Relaxed structures: MnFeCoNi5

One point defect at a time was put into MnFeCoNi5: Co vacancy; Ni vacancy (next to 2 Co, 2 Fe, 2 Mn and 6 Ni); Co-on-Ni antisite (next to 4 Mn and 8 Ni). The perfect cell has 32 atoms. Its lattice was held, and the atoms relaxed.

A neutral Co vacancy in MnFeCoNi5 (P4/mmm), 32-atom cell, spin-polarized, relaxed in PBEsol:
{"group": "I4/mmm", "cell": {"a": 6.964, "c": 14.113}, "sites": [["Co", "2a", 0, 0, 0], ["Co", "4c", 0, 0.5, 0], ["Fe", "8h", 0.2466, 0.2466, 0.5], ["Mn", "8f", 0.25, 0.25, 0.25], ["Ni", "4d", 0, 0.5, 0.25], ["Ni", "4e", 0, 0, 0.2505], ["Ni", "16n", 0, 0.2471, 0.3774], ["Ni", "16n", 0, 0.2504, 0.1227]]}

A neutral Ni vacancy (next to 2 Co, 2 Fe, 2 Mn and 6 Ni) in MnFeCoNi5 (P4/mmm), 32-atom cell, spin-polarized, relaxed in PBEsol:
{"group": "Imm2", "cell": {"a": 6.964, "b": 6.964, "c": 14.113}, "sites": [["Co", "4d", 0, 0.2478, 0.2521], ["Co", "4d", 0, 0.25, 0.7499], ["Fe", "4c", 0.2451, 0, 0.2527], ["Fe", "4c", 0.2495, 0, 0.7494], ["Mn", "4c", 0.2426, 0, 0.4967], ["Mn", "4c", 0.2486, 0, 0.0003], ["Ni", "2a", 0, 0, 0.1269], ["Ni", "2a", 0, 0, 0.6255], ["Ni", "2a", 0, 0, 0.8729], ["Ni", "2b", 0, 0.5, 0.1264], ["Ni", "2b", 0, 0.5, 0.3736], ["Ni", "2b", 0, 0.5, 0.6283], ["Ni", "2b", 0, 0.5, 0.8731], ["Ni", "4d", 0, 0.2523, 0.9997], ["Ni", "4d", 0, 0.2528, 0.4998], ["Ni", "8e", 0.2484, 0.2507, 0.3729], ["Ni", "8e", 0.2494, 0.2497, 0.1268]]}

A neutral Co-on-Ni antisite (next to 4 Mn and 8 Ni) in MnFeCoNi5 (P4/mmm), 32-atom cell, spin-polarized, relaxed in PBEsol:
{"group": "I4/mmm", "cell": {"a": 6.964, "c": 14.113}, "sites": [["Co", "2b", 0, 0, 0.5], ["Co", "4d", 0, 0.5, 0.25], ["Co", "4e", 0, 0, 0.2497], ["Fe", "8f", 0.25, 0.25, 0.25], ["Mn", "8h", 0.2487, 0.2487, 0.5], ["Ni", "2a", 0, 0, 0], ["Ni", "4c", 0, 0.5, 0], ["Ni", "16n", 0, 0.2496, 0.3733], ["Ni", "16n", 0, 0.2502, 0.1265]]}
